Relaxed structures: PtPdNi2Si4

In PtPdNi2Si4, every Pd atom was replaced by Co, Ru or Ir. Each began in the structure of PtPdNi2Si4, and the atoms and the lattice relaxed within its symmetry.

PtPdNi2Si4 (Pm), relaxed in PBEsol (VASP):
{"group": "Pm", "cell": {"a": 5.35, "b": 3.414, "c": 5.803, "beta": 90.05}, "sites": [["Ni", "1b", 0.4924, 0.5, 0.6953], ["Ni", "1b", 0.993, 0.5, 0.8045], ["Pd", "1a", 0.0025, 0, 0.1806], ["Pt", "1a", 0.5021, 0, 0.3178], ["Si", "1a", 0.1804, 0, 0.6038], ["Si", "1a", 0.6804, 0, 0.8976], ["Si", "1b", 0.3263, 0.5, 0.0605], ["Si", "1b", 0.8229, 0.5, 0.4398]]}

PtCoNi2Si4 (Pm), held on the lattice of PtPdNi2Si4, relaxed in PBEsol (VASP):
{"group": "Pm", "cell": {"a": 5.35, "b": 3.415, "c": 5.803, "beta": 90.05}, "sites": [["Co", "1a", 0.0034, 0, 0.1913], ["Ni", "1b", 0.4994, 0.5, 0.6997], ["Ni", "1b", 0.9916, 0.5, 0.8056], ["Pt", "1a", 0.504, 0, 0.3109], ["Si", "1a", 0.1719, 0, 0.5865], ["Si", "1a", 0.693, 0, 0.9136], ["Si", "1b", 0.3011, 0.5, 0.0715], ["Si", "1b", 0.8355, 0.5, 0.4209]]}
